Relaxed structures: SrMg2In9

One point defect at a time was put into SrMg2In9: In vacancy (site 1 of 4); Mg-on-In antisite (site 4 of 4); C interstitial. The perfect cell has 24 atoms. Its lattice was held, and the atoms relaxed.

SrMg2In9 (P4/mmm), relaxed in r2SCAN:
{"group": "P4/mmm", "cell": {"a": 4.646, "c": 14.208}, "sites": [["In", "1c", 0.5, 0.5, 0], ["In", "2e", 0, 0.5, 0.5], ["In", "2h", 0.5, 0.5, 0.337], ["In", "4i", 0, 0.5, 0.181], ["Mg", "2g", 0, 0, 0.3372], ["Sr", "1a", 0, 0, 0]]}

SrMg2In9 (P4/mmm), relaxed in PBEsol:
{"group": "P4/mmm", "cell": {"a": 4.612, "c": 14.058}, "sites": [["In", "1c", 0.5, 0.5, 0], ["In", "2e", 0, 0.5, 0.5], ["In", "2h", 0.5, 0.5, 0.3364], ["In", "4i", 0, 0.5, 0.1791], ["Mg", "2g", 0, 0, 0.3366], ["Sr", "1a", 0, 0, 0]]}

A neutral In vacancy (site 1 of 4) in SrMg2In9 (P4/mmm), 24-atom cell, relaxed in r2SCAN:
{"group": "I4/mmm", "cell": {"a": 6.571, "c": 28.415}, "sites": [["In", "2b", 0, 0, 0.5], ["In", "4e", 0, 0, 0.17], ["In", "4e", 0, 0, 0.3332], ["In", "8f", 0.25, 0.25, 0.25], ["In", "16m", 0.2459, 0.2459, 0.0911], ["Mg", "8g", 0, 0.5, 0.169], ["Sr", "4c", 0, 0.5, 0]]}

A neutral In vacancy (site 1 of 4) in SrMg2In9 (P4/mmm), 24-atom cell, relaxed in PBEsol:
{"group": "I4/mmm", "cell": {"a": 6.522, "c": 28.117}, "sites": [["In", "2b", 0, 0, 0.5], ["In", "4e", 0, 0, 0.1698], ["In", "4e", 0, 0, 0.3331], ["In", "8f", 0.25, 0.25, 0.25], ["In", "16m", 0.2465, 0.2465, 0.0902], ["Mg", "8g", 0, 0.5, 0.1687], ["Sr", "4c", 0, 0.5, 0]]}

A neutral Mg-on-In antisite (site 4 of 4) in SrMg2In9 (P4/mmm), 24-atom cell, relaxed in r2SCAN:
24
Lattice="-4.6461 4.6461 0 -4.6461 -4.6461 0 4.6461 0 14.2075" pbc="T T T"
In -2.442 -2.323 0.503
In -2.205 2.323 0.503
Mg -4.646 -2.323 2.621
In -6.969 0 2.596
In -2.323 0 2.596
In -4.646 2.323 2.584
In -2.391 -2.323 4.755
Mg 0 -0.062 4.811
Mg -4.646 0.062 4.811
In -2.256 2.323 4.755
In -4.646 2.323 7.045
In -4.646 -2.323 7.093
In -6.969 0 7.076
In -2.323 0 7.076
In -2.301 -2.323 9.35
Mg -4.646 0.021 9.339
Mg 0 -0.021 9.339
In -2.345 2.323 9.35
In -2.323 0 11.541
In 2.323 0 11.541
In 0 2.323 11.464
In 0 -2.323 11.592
Sr 0 0.099 14.076
Sr 0 4.548 14.076

A neutral Mg-on-In antisite (site 4 of 4) in SrMg2In9 (P4/mmm), 24-atom cell, relaxed in PBEsol:
24
Lattice="-4.6119 4.6119 0 -4.6119 -4.6119 0 4.6119 0 14.0585" pbc="T T T"
In -6.789 -2.306 0.294
In -2.435 -2.306 0.294
Mg -4.612 -2.306 2.524
In -6.918 0 2.522
In -2.306 0 2.522
In -4.612 2.306 2.53
In -2.372 -2.306 4.694
Mg -4.612 0.046 4.738
Mg 0 -0.046 4.738
In -2.24 2.306 4.694
In -6.918 0 7.009
In -2.306 0 7.009
In -4.612 2.306 6.97
In 0 2.306 7.039
In -2.282 -2.306 9.293
Mg -4.612 0.021 9.29
Mg 0 -0.021 9.29
In -2.33 2.306 9.293
In 0 2.306 11.429
In -2.306 0 11.505
In 2.306 0 11.505
In 0 -2.306 11.559
Sr 0 0.111 13.982
Sr 0 4.501 13.982

A neutral C interstitial in SrMg2In9 (P4/mmm), 24-atom cell, relaxed in r2SCAN:
{"group": "I4/mmm", "cell": {"a": 6.571, "c": 28.415}, "sites": [["C", "2a", 0, 0, 0], ["In", "4d", 0, 0.5, 0.25], ["In", "8g", 0, 0.5, 0.0829], ["In", "8h", 0.2399, 0.2399, 0.5], ["In", "16m", 0.2434, 0.2434, 0.1587], ["Mg", "4e", 0, 0, 0.0779], ["Mg", "4e", 0, 0, 0.4149], ["Sr", "4e", 0, 0, 0.2528]]}

A neutral C interstitial in SrMg2In9 (P4/mmm), 24-atom cell, relaxed in PBEsol:
{"group": "I4/mmm", "cell": {"a": 6.522, "c": 28.117}, "sites": [["C", "2a", 0, 0, 0], ["In", "4d", 0, 0.5, 0.25], ["In", "8g", 0, 0.5, 0.0829], ["In", "8h", 0.2399, 0.2399, 0.5], ["In", "16m", 0.2439, 0.2439, 0.1597], ["Mg", "4e", 0, 0, 0.0788], ["Mg", "4e", 0, 0, 0.4147], ["Sr", "4e", 0, 0, 0.2528]]}
